Relaxed structures from a DFT study of Ga on Al's site in AlN (P63mc); neutral

They can include metastable forms, forms that only their symmetry keeps from distorting, and reference structures, such as a clean host or a free molecule. Many lattices were held, and may come from another functional.

A supercell with the defect (35 Al, 1 Ga and 36 N atoms), relaxed in r2SCAN:
72
Lattice="9.3154 0 0 4.6577 8.0673 0 0 0 9.952" pbc="T T T"
Al 3.112 1.793 0.009
Al 6.203 1.793 0.009
Ga 9.315 1.793 0.017
Al 4.658 4.482 0.008
Al 7.759 4.488 0.009
Al 10.872 4.488 0.009
Al 6.214 7.165 0.009
Al 9.316 7.171 0.006
Al 12.417 7.165 0.009
N 3.102 1.79 1.908
N 6.209 1.79 1.908
N 4.655 4.48 1.906
N 7.761 4.479 1.908
N 10.865 4.479 1.908
N 6.208 7.17 1.908
N 9.313 7.169 1.906
N 12.418 7.17 1.908
N 9.313 1.791 1.97
Al 1.559 0.892 2.51
Al 4.657 0.896 2.496
Al 7.756 0.892 2.51
Al 3.105 3.585 2.496
Al 6.21 3.585 2.496
Al 9.315 3.593 2.51
Al 4.657 6.274 2.496
Al 7.763 6.275 2.496
Al 10.867 6.275 2.496
N 1.559 0.896 4.405
N 4.66 0.898 4.393
N 7.762 0.896 4.405
N 3.108 3.588 4.394
N 6.212 3.588 4.394
N 9.318 3.592 4.405
N 4.66 6.276 4.394
N 7.766 6.277 4.393
N 10.87 6.277 4.393
Al 3.108 1.794 4.985
Al 6.207 1.794 4.985
Al 9.316 1.793 4.984
Al 4.658 4.482 4.985
Al 7.76 4.484 4.985
Al 10.871 4.484 4.985
Al 6.211 7.168 4.985
Al 9.316 7.171 4.984
Al 12.42 7.168 4.985
N 3.106 1.793 6.88
N 6.205 1.793 6.88
N 9.313 1.791 6.884
N 4.655 4.48 6.884
N 7.757 4.481 6.88
N 10.869 4.481 6.88
N 6.208 7.165 6.88
N 9.313 7.169 6.883
N 12.418 7.165 6.88
Al 1.556 0.894 7.461
Al 4.657 0.897 7.472
Al 7.759 0.894 7.461
Al 3.105 3.585 7.472
Al 6.21 3.585 7.472
Al 9.315 3.59 7.461
Al 4.658 6.274 7.472
Al 7.762 6.274 7.472
Al 10.868 6.274 7.472
N 1.595 0.876 9.352
N 4.66 0.898 9.37
N 7.725 0.875 9.352
N 3.107 3.587 9.372
N 6.213 3.587 9.372
N 9.318 3.633 9.352
N 4.66 6.277 9.372
N 7.765 6.277 9.371
N 10.87 6.277 9.371

A supercell with the defect (95 Al, 1 Ga and 96 N atoms), relaxed in r2SCAN:
192
Lattice="12.4205 0 0 6.2102 10.7565 0 0 0 14.928" pbc="T T T"
Al 3.114 1.793 0.009
Al 6.21 1.793 0.008
Al 9.306 1.793 0.009
Ga 12.421 1.793 0.018
Al 4.658 4.482 0.008
Al 7.762 4.482 0.008
Al 10.863 4.49 0.01
Al 13.978 4.49 0.009
Al 6.21 7.17 0.008
Al 9.315 7.171 0.008
Al 12.421 7.172 0.007
Al 15.526 7.171 0.008
Al 7.767 9.851 0.009
Al 10.868 9.86 0.007
Al 13.973 9.86 0.007
Al 17.074 9.852 0.009
N 3.104 1.792 1.909
N 6.21 1.793 1.907
N 9.315 1.792 1.909
N 4.657 4.481 1.907
N 7.763 4.481 1.907
N 10.868 4.482 1.909
N 13.972 4.481 1.908
N 6.21 7.171 1.907
N 9.315 7.17 1.907
N 12.42 7.17 1.907
N 15.525 7.17 1.907
N 7.763 9.86 1.908
N 10.867 9.86 1.907
N 13.973 9.86 1.907
N 17.077 9.86 1.908
N 12.42 1.792 1.971
Al 1.56 0.892 2.511
Al 4.659 0.896 2.497
Al 7.762 0.896 2.497
Al 10.861 0.892 2.511
Al 3.105 3.585 2.498
Al 6.21 3.586 2.496
Al 9.316 3.585 2.498
Al 12.42 3.594 2.511
Al 4.658 6.274 2.496
Al 7.763 6.274 2.496
Al 10.868 6.275 2.497
Al 13.973 6.275 2.497
Al 6.21 8.964 2.498
Al 9.316 8.963 2.497
Al 12.421 8.964 2.496
Al 15.525 8.963 2.497
N 1.557 0.895 4.406
N 4.659 0.897 4.396
N 7.763 0.897 4.396
N 10.865 0.895 4.406
N 3.105 3.586 4.397
N 6.211 3.586 4.395
N 9.316 3.586 4.397
N 12.421 3.59 4.406
N 4.658 6.275 4.395
N 7.763 6.275 4.395
N 10.868 6.275 4.396
N 13.974 6.275 4.396
N 6.211 8.964 4.397
N 9.316 8.964 4.395
N 12.421 8.964 4.394
N 15.526 8.964 4.396
Al 3.107 1.793 4.989
Al 6.21 1.793 4.984
Al 9.313 1.793 4.989
Al 12.42 1.793 4.986
Al 4.658 4.482 4.984
Al 7.762 4.482 4.984
Al 10.866 4.484 4.989
Al 13.974 4.484 4.989
Al 6.21 7.17 4.984
Al 9.315 7.171 4.984
Al 12.42 7.171 4.984
Al 15.526 7.171 4.985
Al 7.764 9.858 4.989
Al 10.868 9.86 4.984
Al 13.973 9.86 4.984
Al 17.077 9.858 4.989
N 3.106 1.793 6.886
N 6.21 1.793 6.883
N 9.314 1.793 6.886
N 12.42 1.792 6.885
N 4.658 4.482 6.883
N 7.762 4.482 6.883
N 10.866 4.482 6.886
N 13.974 4.482 6.886
N 6.21 7.17 6.883
N 9.315 7.17 6.883
N 12.42 7.171 6.883
N 15.525 7.17 6.883
N 7.763 9.858 6.886
N 10.868 9.859 6.883
N 13.972 9.859 6.883
N 17.077 9.858 6.886
Al 1.553 0.896 7.472
Al 4.659 0.896 7.473
Al 7.762 0.896 7.473
Al 10.868 0.896 7.472
Al 3.106 3.586 7.473
Al 6.21 3.586 7.472
Al 9.314 3.586 7.473
Al 12.42 3.586 7.472
Al 4.658 6.274 7.472
Al 7.763 6.275 7.472
Al 10.868 6.276 7.473
Al 13.973 6.276 7.473
Al 6.21 8.962 7.473
Al 9.316 8.963 7.473
Al 12.421 8.964 7.472
Al 15.525 8.963 7.473
N 1.553 0.897 9.371
N 4.659 0.896 9.37
N 7.762 0.896 9.37
N 10.868 0.897 9.371
N 3.107 3.587 9.37
N 6.211 3.586 9.371
N 9.315 3.587 9.37
N 12.421 3.586 9.371
N 4.658 6.275 9.371
N 7.763 6.275 9.371
N 10.868 6.276 9.37
N 13.973 6.276 9.37
N 6.211 8.963 9.37
N 9.317 8.964 9.37
N 12.421 8.964 9.371
N 15.525 8.964 9.37
Al 3.107 1.793 9.957
Al 6.21 1.793 9.96
Al 9.314 1.793 9.957
Al 12.42 1.793 9.959
Al 4.658 4.482 9.961
Al 7.762 4.482 9.961
Al 10.867 4.483 9.957
Al 13.974 4.483 9.957
Al 6.21 7.171 9.96
Al 9.315 7.171 9.96
Al 12.42 7.171 9.96
Al 15.526 7.171 9.96
Al 7.763 9.858 9.957
Al 10.868 9.86 9.96
Al 13.973 9.86 9.96
Al 17.078 9.858 9.957
N 3.108 1.794 11.854
N 6.21 1.793 11.858
N 9.312 1.794 11.854
N 12.42 1.792 11.859
N 4.658 4.482 11.859
N 7.762 4.482 11.859
N 10.865 4.483 11.854
N 13.975 4.483 11.854
N 6.21 7.17 11.859
N 9.314 7.17 11.858
N 12.42 7.171 11.859
N 15.526 7.17 11.858
N 7.763 9.856 11.854
N 10.868 9.86 11.859
N 13.973 9.86 11.859
N 17.078 9.856 11.854
Al 1.557 0.894 12.438
Al 4.658 0.897 12.447
Al 7.762 0.897 12.447
Al 10.864 0.894 12.437
Al 3.105 3.585 12.447
Al 6.21 3.585 12.448
Al 9.316 3.585 12.446
Al 12.42 3.59 12.437
Al 4.658 6.275 12.448
Al 7.763 6.275 12.448
Al 10.867 6.275 12.447
Al 13.974 6.275 12.447
Al 6.21 8.964 12.446
Al 9.315 8.963 12.447
Al 12.421 8.964 12.448
Al 15.526 8.963 12.447
N 1.594 0.872 14.329
N 4.663 0.897 14.346
N 7.759 0.897 14.346
N 10.828 0.873 14.329
N 3.105 3.586 14.347
N 6.211 3.586 14.347
N 9.316 3.586 14.347
N 12.42 3.634 14.329
N 4.658 6.275 14.347
N 7.763 6.275 14.347
N 10.866 6.279 14.346
N 13.976 6.279 14.346
N 6.211 8.964 14.347
N 9.319 8.96 14.346
N 12.421 8.964 14.347
N 15.524 8.96 14.346

A supercell with the defect (35 Al, 1 Ga and 36 N atoms), relaxed in HSE06 with r2SCAN's correction to the forces for the k-mesh:
72
Lattice="9.3133 0 0 4.6567 8.0656 0 0 0 9.9491" pbc="T T T"
Al 3.111 1.793 0.009
Al 6.202 1.792 0.009
Ga 9.313 1.792 0.016
Al 4.657 4.481 0.008
Al 7.758 4.487 0.009
Al 10.869 4.487 0.009
Al 6.213 7.164 0.009
Al 9.313 7.17 0.006
Al 12.414 7.164 0.009
N 3.101 1.79 1.907
N 6.207 1.79 1.907
N 4.654 4.479 1.906
N 7.759 4.478 1.907
N 10.862 4.478 1.907
N 6.206 7.168 1.907
N 9.311 7.167 1.905
N 12.415 7.168 1.907
N 9.311 1.79 1.965
Al 1.558 0.892 2.509
Al 4.656 0.895 2.495
Al 7.755 0.892 2.509
Al 3.104 3.584 2.495
Al 6.209 3.584 2.495
Al 9.313 3.592 2.509
Al 4.656 6.273 2.495
Al 7.761 6.273 2.495
Al 10.865 6.273 2.495
N 1.558 0.896 4.403
N 4.659 0.898 4.392
N 7.76 0.896 4.404
N 3.108 3.587 4.393
N 6.211 3.587 4.393
N 9.316 3.591 4.403
N 4.659 6.275 4.393
N 7.764 6.276 4.392
N 10.868 6.276 4.392
Al 3.107 1.794 4.983
Al 6.206 1.794 4.983
Al 9.313 1.793 4.983
Al 4.657 4.481 4.983
Al 7.759 4.483 4.983
Al 10.868 4.483 4.983
Al 6.209 7.167 4.983
Al 9.314 7.17 4.982
Al 12.418 7.166 4.983
N 3.105 1.792 6.878
N 6.203 1.792 6.878
N 9.311 1.79 6.882
N 4.654 4.479 6.882
N 7.755 4.48 6.878
N 10.866 4.48 6.878
N 6.206 7.164 6.878
N 9.311 7.167 6.881
N 12.415 7.163 6.878
Al 1.556 0.894 7.459
Al 4.656 0.896 7.47
Al 7.757 0.894 7.459
Al 3.104 3.585 7.47
Al 6.208 3.585 7.47
Al 9.313 3.589 7.46
Al 4.656 6.273 7.47
Al 7.76 6.273 7.47
Al 10.866 6.273 7.47
N 1.591 0.877 9.351
N 4.659 0.898 9.368
N 7.727 0.877 9.351
N 3.107 3.587 9.369
N 6.212 3.587 9.369
N 9.316 3.629 9.351
N 4.659 6.276 9.37
N 7.764 6.276 9.368
N 10.868 6.276 9.368

A supercell with the defect (35 Al, 1 Ga and 36 N atoms), relaxed in PBEsol with r2SCAN's correction to the forces for the k-mesh:
72
Lattice="9.3391 0 0 4.6695 8.0879 0 0 0 9.9644" pbc="T T T"
Al 3.119 1.798 0.008
Al 6.22 1.798 0.008
Ga 9.339 1.797 0.017
Al 4.67 4.494 0.007
Al 7.779 4.499 0.008
Al 10.899 4.499 0.008
Al 6.229 7.184 0.008
Al 9.339 7.19 0.006
Al 12.45 7.184 0.008
N 3.11 1.795 1.911
N 6.224 1.795 1.911
N 4.667 4.491 1.91
N 7.78 4.49 1.911
N 10.892 4.49 1.911
N 6.223 7.187 1.911
N 9.336 7.187 1.909
N 12.449 7.187 1.911
N 9.336 1.795 1.968
Al 1.563 0.894 2.511
Al 4.669 0.898 2.498
Al 7.775 0.894 2.511
Al 3.113 3.594 2.498
Al 6.226 3.594 2.498
Al 9.339 3.602 2.511
Al 4.669 6.29 2.498
Al 7.783 6.29 2.498
Al 10.895 6.29 2.498
N 1.563 0.899 4.41
N 4.672 0.901 4.4
N 7.782 0.899 4.41
N 3.116 3.597 4.4
N 6.228 3.597 4.4
N 9.342 3.601 4.41
N 4.672 6.292 4.4
N 7.786 6.293 4.4
N 10.898 6.293 4.4
Al 3.116 1.799 4.99
Al 6.224 1.799 4.99
Al 9.339 1.798 4.989
Al 4.67 4.494 4.99
Al 7.78 4.495 4.99
Al 10.898 4.495 4.99
Al 6.227 7.187 4.99
Al 9.339 7.19 4.989
Al 12.452 7.187 4.99
N 3.113 1.797 6.89
N 6.22 1.797 6.89
N 9.336 1.795 6.892
N 4.667 4.491 6.893
N 7.777 4.492 6.89
N 10.896 4.492 6.89
N 6.223 7.183 6.89
N 9.336 7.187 6.893
N 12.45 7.183 6.89
Al 1.559 0.897 7.47
Al 4.669 0.899 7.481
Al 7.779 0.897 7.47
Al 3.113 3.594 7.481
Al 6.226 3.594 7.481
Al 9.339 3.597 7.47
Al 4.669 6.29 7.481
Al 7.782 6.29 7.481
Al 10.896 6.29 7.481
N 1.593 0.881 9.367
N 4.672 0.901 9.383
N 7.751 0.881 9.367
N 3.116 3.597 9.385
N 6.229 3.597 9.385
N 9.342 3.636 9.367
N 4.672 6.293 9.385
N 7.786 6.293 9.383
N 10.898 6.293 9.383
